Relaxed structures: C18H10F2N2O4

Hydrostatic pressure was applied to C18H10F2N2O4. The atoms and the lattice relaxed at each pressure.

C18H10F2N2O4 (P-1), relaxed in vdW-DF3-opt1 (Quantum ESPRESSO):
{"group": "P-1", "cell": {"a": 3.901, "b": 8.422, "c": 11.159, "alpha": 102.53, "beta": 98.0, "gamma": 98.69}, "sites": [["C", "2i", 0.0197, 0.7775, 0.0189], ["C", "2i", 0.0388, 0.8474, 0.4147], ["C", "2i", 0.0911, 0.278, 0.2082], ["C", "2i", 0.0933, 0.8172, 0.9098], ["C", "2i", 0.1922, 0.0386, 0.6299], ["C", "2i", 0.2279, 0.8976, 0.5384], ["C", "2i", 0.2414, 0.3614, 0.9897], ["C", "2i", 0.3523, 0.4133, 0.2187], ["C", "2i", 0.4302, 0.4572, 0.1091], ["F", "2i", 0.4337, 0.7962, 0.5759], ["H", "2i", 0.0252, 0.2435, 0.292], ["H", "2i", 0.1624, 0.8491, 0.1108], ["H", "2i", 0.1768, 0.3397, 0.7958], ["H", "2i", 0.2954, 0.9238, 0.913], ["H", "2i", 0.4955, 0.4887, 0.3091], ["N", "2i", 0.3179, 0.41, 0.8862], ["O", "2i", 0.0569, 0.715, 0.3405], ["O", "2i", 0.3373, 0.0734, 0.7411]]}

C18H10F2N2O4 (P-1), relaxed in r2SCAN+rVV10 (our DFT code):
{"group": "P-1", "cell": {"a": 3.93, "b": 8.46, "c": 11.159, "alpha": 102.5, "beta": 98.08, "gamma": 99.09}, "sites": [["C", "2i", 0.0156, 0.7761, 0.0185], ["C", "2i", 0.0402, 0.8492, 0.4149], ["C", "2i", 0.0885, 0.8151, 0.9099], ["C", "2i", 0.0949, 0.2799, 0.2077], ["C", "2i", 0.188, 0.038, 0.6297], ["C", "2i", 0.2244, 0.8989, 0.5386], ["C", "2i", 0.2436, 0.3619, 0.9899], ["C", "2i", 0.3536, 0.4147, 0.218], ["C", "2i", 0.4307, 0.4579, 0.1088], ["F", "2i", 0.4277, 0.7991, 0.5765], ["H", "2i", 0.0301, 0.2459, 0.2908], ["H", "2i", 0.1564, 0.8474, 0.1098], ["H", "2i", 0.1811, 0.3397, 0.7979], ["H", "2i", 0.2885, 0.9207, 0.9131], ["H", "2i", 0.4956, 0.4897, 0.3077], ["N", "2i", 0.3197, 0.4099, 0.8868], ["O", "2i", 0.0595, 0.719, 0.3407], ["O", "2i", 0.3298, 0.0721, 0.7406]]}

C18H10F2N2O4 (P-1), relaxed in HSE06+D3(BJ) (our DFT code):
{"group": "P-1", "cell": {"a": 4.052, "b": 8.587, "c": 11.076, "alpha": 102.62, "beta": 99.29, "gamma": 99.64}, "sites": [["C", "2i", 0.0079, 0.7721, 0.0206], ["C", "2i", 0.0298, 0.8499, 0.4156], ["C", "2i", 0.0739, 0.8089, 0.9114], ["C", "2i", 0.1103, 0.2869, 0.2082], ["C", "2i", 0.1853, 0.0374, 0.631], ["C", "2i", 0.2095, 0.8975, 0.5406], ["C", "2i", 0.2483, 0.3644, 0.9885], ["C", "2i", 0.3618, 0.42, 0.2196], ["C", "2i", 0.4352, 0.461, 0.1094], ["F", "2i", 0.3991, 0.7983, 0.5805], ["H", "2i", 0.0503, 0.2539, 0.2919], ["H", "2i", 0.1497, 0.8437, 0.1129], ["H", "2i", 0.1812, 0.3378, 0.7931], ["H", "2i", 0.2688, 0.9135, 0.9149], ["H", "2i", 0.4968, 0.5047, 0.6895], ["N", "2i", 0.3216, 0.409, 0.8853], ["O", "2i", 0.0384, 0.7206, 0.34], ["O", "2i", 0.3246, 0.0728, 0.7433]]}

C18H10F2N2O4 (P-1), relaxed in LDA (CP2K):
{"group": "P-1", "cell": {"a": 3.883, "b": 8.368, "c": 10.968, "alpha": 102.47, "beta": 98.51, "gamma": 99.53}, "sites": [["C", "2i", 0.0285, 0.778, 0.02], ["C", "2i", 0.0389, 0.8488, 0.4149], ["C", "2i", 0.0926, 0.2774, 0.2097], ["C", "2i", 0.0974, 0.8184, 0.9099], ["C", "2i", 0.189, 0.039, 0.6312], ["C", "2i", 0.2238, 0.898, 0.5401], ["C", "2i", 0.237, 0.3615, 0.9888], ["C", "2i", 0.3559, 0.4135, 0.2206], ["C", "2i", 0.4325, 0.4574, 0.1099], ["F", "2i", 0.432, 0.799, 0.5796], ["H", "2i", 0.0281, 0.2418, 0.2948], ["H", "2i", 0.1592, 0.337, 0.7884], ["H", "2i", 0.1792, 0.8497, 0.1139], ["H", "2i", 0.3016, 0.9267, 0.9126], ["H", "2i", 0.4957, 0.5096, 0.6873], ["N", "2i", 0.3118, 0.4097, 0.8844], ["O", "2i", 0.0583, 0.7162, 0.3385], ["O", "2i", 0.333, 0.0751, 0.745]]}

C18H10F2N2O4 (P-1), at 1 GPa, relaxed in r2SCAN+D3(BJ) (our DFT code) (doubtful: two programs disagree under rVV10):
{"group": "P-1", "cell": {"a": 3.877, "b": 8.246, "c": 11.014, "alpha": 101.95, "beta": 97.26, "gamma": 97.89}, "sites": [["C", "2i", 0.0153, 0.7793, 0.0192], ["C", "2i", 0.0305, 0.8437, 0.4147], ["C", "2i", 0.0852, 0.2717, 0.2084], ["C", "2i", 0.0938, 0.8212, 0.9099], ["C", "2i", 0.2006, 0.0376, 0.6281], ["C", "2i", 0.2261, 0.893, 0.5365], ["C", "2i", 0.2443, 0.3602, 0.9895], ["C", "2i", 0.344, 0.4076, 0.2191], ["C", "2i", 0.4254, 0.4544, 0.1093], ["F", "2i", 0.433, 0.7878, 0.5718], ["H", "2i", 0.0167, 0.2353, 0.2919], ["H", "2i", 0.1525, 0.8488, 0.1109], ["H", "2i", 0.1918, 0.3435, 0.7963], ["H", "2i", 0.2953, 0.9272, 0.913], ["H", "2i", 0.482, 0.481, 0.3093], ["N", "2i", 0.326, 0.4116, 0.886], ["O", "2i", 0.0418, 0.7087, 0.3409], ["O", "2i", 0.3545, 0.0723, 0.7377]]}

C18H10F2N2O4 (P-1), at 1 GPa, relaxed in rVV10 (our DFT code) (doubtful: two programs disagree under rVV10):
{"group": "P-1", "cell": {"a": 3.896, "b": 8.268, "c": 11.078, "alpha": 101.65, "beta": 97.54, "gamma": 97.9}, "sites": [["C", "2i", 0.0156, 0.7808, 0.0191], ["C", "2i", 0.0265, 0.8418, 0.4164], ["C", "2i", 0.0832, 0.2706, 0.2085], ["C", "2i", 0.0945, 0.823, 0.9098], ["C", "2i", 0.2031, 0.0388, 0.6283], ["C", "2i", 0.2228, 0.8921, 0.5383], ["C", "2i", 0.2437, 0.3594, 0.9896], ["C", "2i", 0.3415, 0.4074, 0.2193], ["C", "2i", 0.424, 0.4542, 0.1094], ["F", "2i", 0.4311, 0.7853, 0.575], ["H", "2i", 0.0148, 0.2342, 0.2921], ["H", "2i", 0.1527, 0.8509, 0.1108], ["H", "2i", 0.1937, 0.343, 0.7959], ["H", "2i", 0.2951, 0.9299, 0.913], ["H", "2i", 0.4781, 0.4813, 0.3096], ["N", "2i", 0.3265, 0.4111, 0.8859], ["O", "2i", 0.0364, 0.705, 0.3436], ["O", "2i", 0.361, 0.0752, 0.7383]]}

C18H10F2N2O4 (P-1), at 1 GPa, relaxed in vdW-DF3-opt1 (Quantum ESPRESSO):
{"group": "P-1", "cell": {"a": 3.83, "b": 8.183, "c": 10.968, "alpha": 101.96, "beta": 96.61, "gamma": 96.96}, "sites": [["C", "2i", 0.0175, 0.7807, 0.0199], ["C", "2i", 0.0258, 0.8405, 0.4145], ["C", "2i", 0.0802, 0.2666, 0.2091], ["C", "2i", 0.0982, 0.8246, 0.9099], ["C", "2i", 0.2093, 0.038, 0.6273], ["C", "2i", 0.2301, 0.89, 0.5352], ["C", "2i", 0.2432, 0.3596, 0.9891], ["C", "2i", 0.3402, 0.4034, 0.2201], ["C", "2i", 0.4231, 0.4524, 0.1097], ["F", "2i", 0.4415, 0.7818, 0.5688], ["H", "2i", 0.0108, 0.2282, 0.2934], ["H", "2i", 0.1551, 0.8494, 0.1127], ["H", "2i", 0.1928, 0.3453, 0.7934], ["H", "2i", 0.302, 0.9316, 0.913], ["H", "2i", 0.4781, 0.476, 0.3114], ["N", "2i", 0.3271, 0.4128, 0.8852], ["O", "2i", 0.033, 0.702, 0.3408], ["O", "2i", 0.3717, 0.0736, 0.7364]]}

C18H10F2N2O4 (P-1), at 1 GPa, relaxed in r2SCAN+rVV10 (our DFT code):
{"group": "P-1", "cell": {"a": 3.858, "b": 8.227, "c": 10.98, "alpha": 101.96, "beta": 96.95, "gamma": 97.57}, "sites": [["C", "2i", 0.015, 0.7793, 0.0191], ["C", "2i", 0.0301, 0.8431, 0.4146], ["C", "2i", 0.0843, 0.2703, 0.209], ["C", "2i", 0.0943, 0.8218, 0.9095], ["C", "2i", 0.2025, 0.0377, 0.6278], ["C", "2i", 0.2277, 0.8925, 0.5361], ["C", "2i", 0.2444, 0.3602, 0.9896], ["C", "2i", 0.3432, 0.4062, 0.2196], ["C", "2i", 0.4247, 0.4538, 0.1095], ["F", "2i", 0.4366, 0.7867, 0.5709], ["H", "2i", 0.0155, 0.2334, 0.2927], ["H", "2i", 0.1518, 0.8484, 0.1111], ["H", "2i", 0.1926, 0.3444, 0.7958], ["H", "2i", 0.2964, 0.9278, 0.9126], ["H", "2i", 0.4811, 0.4792, 0.31], ["N", "2i", 0.3267, 0.4122, 0.8859], ["O", "2i", 0.0412, 0.7073, 0.3407], ["O", "2i", 0.3586, 0.0726, 0.7373]]}

C18H10F2N2O4 (P-1), at 1 GPa, relaxed in HSE06+D3(BJ) (our DFT code):
{"group": "P-1", "cell": {"a": 3.941, "b": 8.282, "c": 10.945, "alpha": 102.11, "beta": 97.86, "gamma": 97.97}, "sites": [["C", "2i", 0.0109, 0.7767, 0.0207], ["C", "2i", 0.0235, 0.8437, 0.4149], ["C", "2i", 0.0851, 0.8177, 0.9112], ["C", "2i", 0.0946, 0.2751, 0.2085], ["C", "2i", 0.2002, 0.0367, 0.6284], ["C", "2i", 0.2182, 0.8912, 0.537], ["C", "2i", 0.2473, 0.3618, 0.9885], ["C", "2i", 0.3488, 0.41, 0.2199], ["C", "2i", 0.4281, 0.4559, 0.1095], ["F", "2i", 0.4163, 0.7855, 0.5728], ["H", "2i", 0.0293, 0.2387, 0.2924], ["H", "2i", 0.1492, 0.8462, 0.1132], ["H", "2i", 0.1921, 0.343, 0.7932], ["H", "2i", 0.2836, 0.9232, 0.9145], ["H", "2i", 0.4864, 0.4833, 0.3111], ["N", "2i", 0.3275, 0.4115, 0.8852], ["O", "2i", 0.027, 0.7089, 0.3399], ["O", "2i", 0.3524, 0.0719, 0.7387]]}

C18H10F2N2O4 (P-1), at 1 GPa, relaxed in LDA (CP2K):
{"group": "P-1", "cell": {"a": 3.802, "b": 8.132, "c": 10.756, "alpha": 102.08, "beta": 96.44, "gamma": 97.05}, "sites": [["C", "2i", 0.0195, 0.7802, 0.0211], ["C", "2i", 0.021, 0.8405, 0.4143], ["C", "2i", 0.0836, 0.2645, 0.2104], ["C", "2i", 0.0967, 0.8258, 0.9102], ["C", "2i", 0.2105, 0.0377, 0.627], ["C", "2i", 0.2247, 0.888, 0.5351], ["C", "2i", 0.2424, 0.3602, 0.9882], ["C", "2i", 0.3417, 0.4018, 0.2219], ["C", "2i", 0.4239, 0.452, 0.1104], ["F", "2i", 0.4373, 0.7798, 0.5689], ["H", "2i", 0.0162, 0.224, 0.2961], ["H", "2i", 0.1616, 0.8479, 0.1157], ["H", "2i", 0.1831, 0.3446, 0.7856], ["H", "2i", 0.301, 0.9339, 0.9129], ["H", "2i", 0.4817, 0.4746, 0.3149], ["N", "2i", 0.326, 0.4134, 0.8834], ["O", "2i", 0.0257, 0.7006, 0.3382], ["O", "2i", 0.3767, 0.0745, 0.7376]]}

C18H10F2N2O4 (P-1), at 2 GPa, relaxed in r2SCAN+D3(BJ) (our DFT code) (doubtful: two programs disagree under rVV10):
{"group": "P-1", "cell": {"a": 3.809, "b": 8.102, "c": 10.904, "alpha": 101.72, "beta": 96.54, "gamma": 96.86}, "sites": [["C", "2i", 0.0156, 0.7818, 0.0195], ["C", "2i", 0.0232, 0.8396, 0.4149], ["C", "2i", 0.0791, 0.2655, 0.2093], ["C", "2i", 0.0979, 0.8258, 0.9096], ["C", "2i", 0.21, 0.037, 0.6269], ["C", "2i", 0.2274, 0.8882, 0.5353], ["C", "2i", 0.2445, 0.3588, 0.9893], ["C", "2i", 0.3381, 0.4027, 0.2202], ["C", "2i", 0.4218, 0.4521, 0.1098], ["F", "2i", 0.4378, 0.7787, 0.5686], ["H", "2i", 0.0089, 0.2272, 0.2932], ["H", "2i", 0.151, 0.8502, 0.1117], ["H", "2i", 0.1985, 0.3457, 0.7948], ["H", "2i", 0.3013, 0.9321, 0.9126], ["H", "2i", 0.4743, 0.475, 0.3109], ["N", "2i", 0.33, 0.4125, 0.8855], ["O", "2i", 0.0291, 0.7008, 0.3415], ["O", "2i", 0.373, 0.0721, 0.7355]]}

C18H10F2N2O4 (P-1), at 2 GPa, relaxed in rVV10 (our DFT code) (doubtful: two programs disagree under rVV10):
{"group": "P-1", "cell": {"a": 3.834, "b": 8.095, "c": 11.017, "alpha": 101.45, "beta": 97.07, "gamma": 97.07}, "sites": [["C", "2i", 0.0187, 0.7837, 0.0181], ["C", "2i", 0.0211, 0.8382, 0.416], ["C", "2i", 0.079, 0.2663, 0.21], ["C", "2i", 0.0997, 0.8269, 0.9082], ["C", "2i", 0.2109, 0.0375, 0.6271], ["C", "2i", 0.2237, 0.8871, 0.5368], ["C", "2i", 0.2425, 0.3577, 0.9901], ["C", "2i", 0.3392, 0.4044, 0.2203], ["C", "2i", 0.4221, 0.4528, 0.1099], ["F", "2i", 0.4349, 0.7755, 0.5712], ["H", "2i", 0.0095, 0.229, 0.294], ["H", "2i", 0.1562, 0.8535, 0.1099], ["H", "2i", 0.1959, 0.3434, 0.7956], ["H", "2i", 0.3036, 0.9341, 0.9107], ["H", "2i", 0.4762, 0.4781, 0.3106], ["N", "2i", 0.3275, 0.4109, 0.886], ["O", "2i", 0.0276, 0.6983, 0.3432], ["O", "2i", 0.3769, 0.0738, 0.7361]]}

C18H10F2N2O4 (P-1), at 2 GPa, relaxed in vdW-DF3-opt1 (Quantum ESPRESSO):
{"group": "P-1", "cell": {"a": 3.77, "b": 8.025, "c": 10.905, "alpha": 101.73, "beta": 96.15, "gamma": 96.19}, "sites": [["C", "2i", 0.0197, 0.8368, 0.4146], ["C", "2i", 0.0205, 0.7836, 0.0198], ["C", "2i", 0.075, 0.2616, 0.2098], ["C", "2i", 0.104, 0.8289, 0.9093], ["C", "2i", 0.2171, 0.0369, 0.6261], ["C", "2i", 0.2304, 0.885, 0.5342], ["C", "2i", 0.2422, 0.3579, 0.9892], ["C", "2i", 0.3365, 0.3997, 0.2207], ["C", "2i", 0.4204, 0.4508, 0.11], ["F", "2i", 0.4441, 0.7721, 0.5659], ["H", "2i", 0.0046, 0.2217, 0.2944], ["H", "2i", 0.1579, 0.8518, 0.1127], ["H", "2i", 0.1965, 0.3462, 0.7926], ["H", "2i", 0.3112, 0.9361, 0.9121], ["H", "2i", 0.4745, 0.4719, 0.3121], ["N", "2i", 0.329, 0.4129, 0.885], ["O", "2i", 0.0228, 0.6951, 0.3411], ["O", "2i", 0.3872, 0.0725, 0.7343]]}

C18H10F2N2O4 (P-1), at 2 GPa, relaxed in r2SCAN+rVV10 (our DFT code):
{"group": "P-1", "cell": {"a": 3.798, "b": 8.077, "c": 10.884, "alpha": 101.71, "beta": 96.39, "gamma": 96.64}, "sites": [["C", "2i", 0.0161, 0.7819, 0.0194], ["C", "2i", 0.0237, 0.8392, 0.4146], ["C", "2i", 0.0785, 0.2647, 0.2097], ["C", "2i", 0.0988, 0.8262, 0.9092], ["C", "2i", 0.211, 0.0368, 0.6267], ["C", "2i", 0.2285, 0.8877, 0.5349], ["C", "2i", 0.2443, 0.3587, 0.9894], ["C", "2i", 0.338, 0.4018, 0.2206], ["C", "2i", 0.4214, 0.4518, 0.11], ["F", "2i", 0.4407, 0.7774, 0.5678], ["H", "2i", 0.0081, 0.2261, 0.2939], ["H", "2i", 0.1516, 0.85, 0.1119], ["H", "2i", 0.1981, 0.3461, 0.7944], ["H", "2i", 0.3034, 0.9323, 0.9121], ["H", "2i", 0.4746, 0.474, 0.3114], ["N", "2i", 0.3302, 0.4128, 0.8854], ["O", "2i", 0.0301, 0.7001, 0.341], ["O", "2i", 0.3757, 0.0719, 0.7353]]}

C18H10F2N2O4 (P-1), at 2 GPa, relaxed in HSE06+D3(BJ) (our DFT code):
{"group": "P-1", "cell": {"a": 3.873, "b": 8.097, "c": 10.828, "alpha": 101.83, "beta": 97.01, "gamma": 96.76}, "sites": [["C", "2i", 0.0118, 0.7793, 0.0208], ["C", "2i", 0.0169, 0.8395, 0.4147], ["C", "2i", 0.0877, 0.2684, 0.2097], ["C", "2i", 0.0901, 0.8225, 0.9105], ["C", "2i", 0.2102, 0.0355, 0.6269], ["C", "2i", 0.2202, 0.8856, 0.5352], ["C", "2i", 0.2473, 0.3603, 0.9884], ["C", "2i", 0.3423, 0.4046, 0.2212], ["C", "2i", 0.4242, 0.4534, 0.1101], ["F", "2i", 0.4226, 0.7747, 0.5683], ["H", "2i", 0.0205, 0.2299, 0.294], ["H", "2i", 0.1481, 0.8475, 0.1137], ["H", "2i", 0.1987, 0.3456, 0.7919], ["H", "2i", 0.2908, 0.9283, 0.9134], ["H", "2i", 0.4779, 0.4767, 0.3128], ["N", "2i", 0.3316, 0.4126, 0.8847], ["O", "2i", 0.0157, 0.7009, 0.3398], ["O", "2i", 0.372, 0.0708, 0.736]]}

C18H10F2N2O4 (P-1), at 2 GPa, relaxed in LDA (CP2K):
{"group": "P-1", "cell": {"a": 3.715, "b": 8.029, "c": 10.682, "alpha": 102.15, "beta": 95.59, "gamma": 95.68}, "sites": [["C", "2i", 0.0132, 0.8373, 0.4143], ["C", "2i", 0.016, 0.7825, 0.021], ["C", "2i", 0.0843, 0.2594, 0.2112], ["C", "2i", 0.095, 0.8294, 0.9095], ["C", "2i", 0.2191, 0.0354, 0.6256], ["C", "2i", 0.2228, 0.8817, 0.5338], ["C", "2i", 0.245, 0.3588, 0.9882], ["C", "2i", 0.34, 0.3981, 0.2227], ["C", "2i", 0.4217, 0.4506, 0.1108], ["F", "2i", 0.4361, 0.7675, 0.5651], ["H", "2i", 0.0182, 0.2168, 0.2971], ["H", "2i", 0.1566, 0.8493, 0.1158], ["H", "2i", 0.1908, 0.3455, 0.7844], ["H", "2i", 0.301, 0.9372, 0.9119], ["H", "2i", 0.4785, 0.4701, 0.3159], ["N", "2i", 0.331, 0.4135, 0.8831], ["O", "2i", 0.0132, 0.6945, 0.3382], ["O", "2i", 0.3947, 0.0715, 0.7348]]}

C18H10F2N2O4 (P-1), at 3 GPa, relaxed in r2SCAN+D3(BJ) (our DFT code) (doubtful: two programs disagree under rVV10):
{"group": "P-1", "cell": {"a": 3.751, "b": 7.995, "c": 10.828, "alpha": 101.69, "beta": 95.92, "gamma": 96.0}, "sites": [["C", "2i", 0.0158, 0.7838, 0.0195], ["C", "2i", 0.0166, 0.8364, 0.4149], ["C", "2i", 0.0767, 0.2612, 0.2102], ["C", "2i", 0.1, 0.829, 0.909], ["C", "2i", 0.2172, 0.0359, 0.6259], ["C", "2i", 0.2261, 0.8834, 0.5343], ["C", "2i", 0.2448, 0.3576, 0.9893], ["C", "2i", 0.3355, 0.3995, 0.2212], ["C", "2i", 0.4195, 0.4508, 0.1102], ["F", "2i", 0.4379, 0.7696, 0.5656], ["H", "2i", 0.0066, 0.2213, 0.2945], ["H", "2i", 0.1504, 0.8515, 0.1121], ["H", "2i", 0.2033, 0.3466, 0.7936], ["H", "2i", 0.3054, 0.9354, 0.9117], ["H", "2i", 0.471, 0.4712, 0.3121], ["N", "2i", 0.3328, 0.4127, 0.8851], ["O", "2i", 0.0177, 0.6948, 0.3417], ["O", "2i", 0.3881, 0.071, 0.7336]]}

C18H10F2N2O4 (P-1), at 3 GPa, relaxed in rVV10 (our DFT code) (doubtful: two programs disagree under rVV10):
{"group": "P-1", "cell": {"a": 3.777, "b": 7.993, "c": 10.91, "alpha": 101.37, "beta": 96.28, "gamma": 96.02}, "sites": [["C", "2i", 0.0119, 0.8346, 0.4163], ["C", "2i", 0.0171, 0.7852, 0.0186], ["C", "2i", 0.076, 0.2611, 0.2108], ["C", "2i", 0.1009, 0.8302, 0.908], ["C", "2i", 0.2208, 0.0365, 0.6257], ["C", "2i", 0.2232, 0.8822, 0.5354], ["C", "2i", 0.2439, 0.3568, 0.9898], ["C", "2i", 0.3343, 0.4004, 0.2214], ["C", "2i", 0.4186, 0.4511, 0.1104], ["F", "2i", 0.436, 0.7659, 0.5674], ["H", "2i", 0.007, 0.2215, 0.2952], ["H", "2i", 0.1526, 0.8535, 0.111], ["H", "2i", 0.2049, 0.3452, 0.7939], ["H", "2i", 0.306, 0.9372, 0.9103], ["H", "2i", 0.4691, 0.473, 0.3123], ["N", "2i", 0.3328, 0.4116, 0.8853], ["O", "2i", 0.011, 0.6912, 0.344], ["O", "2i", 0.3968, 0.0729, 0.7334]]}

C18H10F2N2O4 (P-1), at 3 GPa, relaxed in vdW-DF3-opt1 (Quantum ESPRESSO):
{"group": "P-1", "cell": {"a": 3.708, "b": 7.926, "c": 10.841, "alpha": 101.68, "beta": 95.64, "gamma": 95.36}, "sites": [["C", "2i", 0.0125, 0.834, 0.4148], ["C", "2i", 0.0206, 0.7858, 0.0196], ["C", "2i", 0.0733, 0.2576, 0.2106], ["C", "2i", 0.1058, 0.832, 0.9086], ["C", "2i", 0.2244, 0.0353, 0.6252], ["C", "2i", 0.2284, 0.88, 0.5334], ["C", "2i", 0.2426, 0.3566, 0.9892], ["C", "2i", 0.3342, 0.397, 0.2215], ["C", "2i", 0.4181, 0.4498, 0.1103], ["F", "2i", 0.443, 0.7626, 0.5633], ["H", "2i", 0.0039, 0.2161, 0.2955], ["H", "2i", 0.1576, 0.8533, 0.1128], ["H", "2i", 0.2018, 0.3465, 0.7916], ["H", "2i", 0.3151, 0.9392, 0.911], ["H", "2i", 0.4717, 0.469, 0.3131], ["N", "2i", 0.332, 0.4126, 0.8847], ["O", "2i", 0.0108, 0.6898, 0.3415], ["O", "2i", 0.4023, 0.0708, 0.7324]]}

C18H10F2N2O4 (P-1), at 3 GPa, relaxed in r2SCAN+rVV10 (our DFT code):
{"group": "P-1", "cell": {"a": 3.741, "b": 7.978, "c": 10.809, "alpha": 101.66, "beta": 95.85, "gamma": 95.82}, "sites": [["C", "2i", 0.0162, 0.7838, 0.0195], ["C", "2i", 0.0169, 0.8362, 0.4148], ["C", "2i", 0.0764, 0.2606, 0.2106], ["C", "2i", 0.1007, 0.8293, 0.9088], ["C", "2i", 0.2182, 0.0357, 0.6258], ["C", "2i", 0.2272, 0.8831, 0.5341], ["C", "2i", 0.2447, 0.3576, 0.9893], ["C", "2i", 0.3354, 0.3989, 0.2215], ["C", "2i", 0.4192, 0.4506, 0.1103], ["F", "2i", 0.4407, 0.7687, 0.5652], ["H", "2i", 0.0061, 0.2205, 0.2951], ["H", "2i", 0.151, 0.8513, 0.1123], ["H", "2i", 0.2028, 0.3469, 0.7932], ["H", "2i", 0.3072, 0.9355, 0.9113], ["H", "2i", 0.4713, 0.4705, 0.3126], ["N", "2i", 0.333, 0.4129, 0.885], ["O", "2i", 0.0184, 0.6944, 0.3414], ["O", "2i", 0.3903, 0.0708, 0.7336]]}
